Tetragonal Cs2AlH4F from first principles

This crystal was modelled from Cs2AlF5 (P4/mmm) by replacing 80% of the F by H in an ordered pattern.

How was it computed?
VASP relaxed the cell in HSE06, with PBE PAW potentials (H, F, Al, Cs_sv), a 520 eV cutoff, Gaussian smearing of 0.02 eV, 25% exact exchange screened at 0.2 1/Å, and energies, forces and stresses corrected to twice the k-points along each axis by r2SCAN's change. A copy was also relaxed with r2SCAN (VASP).

Computing times, on virtual CPUs of a shared AMD EPYC server
Method | k-points | One run
HSE06 (VASP) | 2×2×3 | 6.2 min on 1 CPU
r2SCAN (VASP) | 4×4×7 | 4.7 min on 1 CPU
MGGAC (VASP) | 4×4×7 | 5.3 min on 1 CPU
M05-2X (VASP) | 2×2×4 | 2.9 min on 2 CPUs
RPA@r2SCAN (VASP) | n/a | 67 min on 16 CPUs
HSE06+BSE (VASP) | 4×4×7 | 8.8 min on 16 CPUs
One run is the wall time to compute the 8-atom cell from scratch, at fixed geometry with those k-points, plus any analysis of its bands, orbitals and charges, which differs between methods. Semilocal runs correct the energies, forces and stresses of HSE06 (VASP) for a coarse k-mesh, and a single run's time leaves them out. The time of a method with +BSE in its name includes its semilocal bands and screening, but not the run whose gap it borrows. The RPA's time for a cell covers about twenty starts of its program, on the primitive cell and several k-meshes, which count as one run.

The HSE06 k-mesh is coarse, which can put its gap about 0.1 eV off. A review of the runs doubts the bulk modulus from HSE06 (VASP), as the result may have an error that comes from the set-up or the analysis.

Where are the atoms?
The crystal is tetragonal, P4/mmm (No. 123), with a = 6.408 Å, c = 3.947 Å. Its sites are F 1b (0, 0, 1/2); H 4j (0.191, 0.191, 0); Al 1a (0, 0, 0); Cs 2e (0, 1/2, 1/2).

What is known of its stability?
At 0 K, PBEsol in the program Quantum ESPRESSO finds no imaginary vibration at the zone centre, though the machine-learned potential SevenNet-l3i5 finds it unstable, with imaginary vibration at the zone centre (down to 241i cm⁻¹). Its HSE06 energy of mixing from Cs2AlF5 and Cs2AlH5 in the P4/mmm structure is +24 meV/atom. The RPA's numerical error is about 5 meV per atom in a crystal with a clear gap and 15 in one without, or at times three times that, so it doesn't resolve smaller differences. In RPA@r2SCAN (VASP), at the HSE06 geometry, this crystal's formation energy from the elements is −0.943 eV/atom, and its energy of mixing from Cs2AlF5 and Cs2AlH5 in the P4/mmm structure is 19.4 meV/atom.

What does the calculation predict?
Band gap (eV): HSE06 gives 2.80, r2SCAN gives 2.24
Formation energy (eV/atom): HSE06 gives −0.861, r2SCAN gives −0.942
Volume per atom (Å³): HSE06 gives 20.26, r2SCAN gives 20.15
Bulk modulus (GPa): HSE06 gives 15, r2SCAN gives 22

In HSE06 the gap is indirect; the conduction edge is mainly Al s, Cs d and Cs s. M05-2X typically makes a semiconductor's gap 2.1 eV too wide. The hybrid M05-2X in the program VASP disagrees on the band gap, giving 4.76 eV. Local-orbital LDA in the program SIESTA disagrees on the volume per atom, giving 17.95 Å³. Excitons were added by the Bethe-Salpeter equation (HSE06+BSE, in VASP), on r2SCAN bands moved rigidly to the gap of HSE06. In tests, such excitons' binding energies lay 10 to 90% above those of published calculations. The ions are held still. In a polar crystal their screening weakens the real binding, at times severalfold if it is well under 1 eV. In HSE06+BSE, the lowest direct exciton's binding energy is 1.04 eV. The binding energy counts from the smallest direct gap, and that exciton is dark or weak.